Relaxed structures: Ti3Ga

Films of Ti3Ga were cut with (001) or (100) faces. Each has the bulk's composition, and bare surfaces. Indices refer to the conventional cell of the ordered crystal (Pmmn). On the hexagonal axes of the simpler crystal in which Ti and Ga aren't told apart, (001) is of the type {10-10} and (100) is of the type {0001}. The in-plane lattice was held at the bulk's, and all atoms relaxed.

Ti3Ga (Pmmn), relaxed in r2SCAN:
{"group": "Pmmn", "origin": 2, "cell": {"a": 4.626, "b": 5.476, "c": 5.125}, "sites": [["Ga", "2b", 0.25, 0.75, 0.164], ["Ti", "2a", 0.25, 0.25, 0.1338], ["Ti", "4e", 0.25, 0.0031, 0.6483]]}

Ti3Ga (Pmmn), relaxed in PBEsol:
{"group": "Pmmn", "origin": 2, "cell": {"a": 4.593, "b": 5.425, "c": 5.079}, "sites": [["Ga", "2b", 0.25, 0.75, 0.164], ["Ti", "2a", 0.25, 0.25, 0.1356], ["Ti", "4e", 0.25, 0.0023, 0.6492]]}

Ti3Ga (Pmmn), relaxed in r2SCAN+rVV10+SOC:
{"group": "Pmmn", "origin": 2, "cell": {"a": 4.613, "b": 5.46, "c": 5.111}, "sites": [["Ga", "2b", 0.25, 0.75, 0.1638], ["Ti", "2a", 0.25, 0.25, 0.1336], ["Ti", "4e", 0.25, 0.003, 0.6483]]}

The (001) surface of Ti3Ga (Pmmn), 10.2 Å film, relaxed in r2SCAN:
16
Lattice="4.626 0 0 0 5.4751 0 0 0 21.7779" pbc="T T F"
Ti 2.313 2.738 6.521
Ga 2.313 0 6.726
Ti 0 1.378 7.563
Ti 0 4.097 7.563
Ti 2.313 1.402 9.123
Ti 2.313 4.073 9.123
Ga 0 2.738 10.071
Ti 0 0 10.167
Ti 2.313 2.738 11.611
Ga 2.313 0 11.707
Ti 0 1.335 12.655
Ti 0 4.14 12.655
Ti 2.313 1.36 14.215
Ti 2.313 4.115 14.215
Ga 0 2.738 15.052
Ti 0 0 15.257

The (001) surface of Ti3Ga (Pmmn), 10.2 Å film, relaxed in PBEsol:
16
Lattice="4.5931 0 0 0 5.4245 0 0 0 21.7779" pbc="T T F"
Ti 2.297 2.712 6.583
Ga 2.297 0 6.772
Ti 0 1.37 7.598
Ti 0 4.055 7.598
Ti 2.297 1.386 9.156
Ti 2.297 4.039 9.156
Ga 0 2.712 10.081
Ti 0 0 10.156
Ti 2.297 2.712 11.622
Ga 2.297 0 11.696
Ti 0 1.326 12.622
Ti 0 4.098 12.622
Ti 2.297 1.343 14.18
Ti 2.297 4.082 14.18
Ga 0 2.712 15.006
Ti 0 0 15.195

The (001) surface of Ti3Ga (Pmmn), 10.2 Å film, relaxed in r2SCAN+rVV10+SOC:
16
Lattice="4.6131 0 0 0 5.4592 0 0 0 21.7779" pbc="T T F"
Ti 2.307 2.73 6.523
Ga 2.307 0 6.735
Ti 0 1.373 7.57
Ti 0 4.086 7.57
Ti 2.307 1.398 9.128
Ti 2.307 4.062 9.128
Ga 0 2.73 10.073
Ti 0 0 10.169
Ti 2.307 2.73 11.609
Ga 2.307 0 11.705
Ti 0 1.332 12.65
Ti 0 4.127 12.65
Ti 2.307 1.356 14.208
Ti 2.307 4.103 14.208
Ga 0 2.73 15.043
Ti 0 0 15.255

The (100) surface of Ti3Ga (Pmmn), 9.2 Å film, relaxed in r2SCAN:
16
Lattice="5.4751 0 0 0 5.1257 0 0 0 19.8908" pbc="T T F"
Ti 2.738 0.738 6.549
Ga 0 0.876 6.476
Ti 1.447 3.36 6.544
Ti 4.028 3.36 6.544
Ti 0 4.441 8.72
Ti 1.367 1.828 8.77
Ti 4.108 1.828 8.77
Ga 2.738 4.309 8.825
Ga 0 0.817 11.066
Ti 1.37 3.298 11.121
Ti 4.105 3.298 11.121
Ti 2.738 0.684 11.171
Ti 1.291 1.766 13.347
Ti 4.184 1.766 13.347
Ti 0 4.388 13.342
Ga 2.738 4.25 13.414

The (100) surface of Ti3Ga (Pmmn), 9.2 Å film, relaxed in PBEsol:
16
Lattice="5.4245 0 0 0 5.0788 0 0 0 19.8908" pbc="T T F"
Ga 0 0.878 6.489
Ti 2.712 0.736 6.596
Ti 1.424 3.352 6.579
Ti 4.001 3.352 6.579
Ti 0 4.399 8.723
Ti 1.36 1.808 8.775
Ti 4.064 1.808 8.775
Ga 2.712 4.271 8.844
Ga 0 0.808 11.047
Ti 1.352 3.271 11.116
Ti 4.073 3.271 11.116
Ti 2.712 0.68 11.168
Ti 1.288 1.727 13.312
Ti 4.136 1.727 13.312
Ti 0 4.343 13.295
Ga 2.712 4.201 13.402

The (100) surface of Ti3Ga (Pmmn), 9.2 Å film, relaxed in r2SCAN+rVV10+SOC:
16
Lattice="5.4592 0 0 0 5.112 0 0 0 19.8908" pbc="T T F"
Ga 0 0.871 6.484
Ti 1.44 3.35 6.549
Ti 4.019 3.35 6.549
Ti 2.73 0.733 6.551
Ti 0 4.43 8.726
Ti 1.364 1.821 8.773
Ti 4.096 1.821 8.773
Ga 2.73 4.297 8.827
Ga 0 0.815 11.064
Ti 1.366 3.291 11.117
Ti 4.093 3.291 11.117
Ti 2.73 0.682 11.165
Ti 1.29 1.762 13.342
Ti 4.169 1.762 13.342
Ti 0 4.379 13.339
Ga 2.73 4.241 13.406
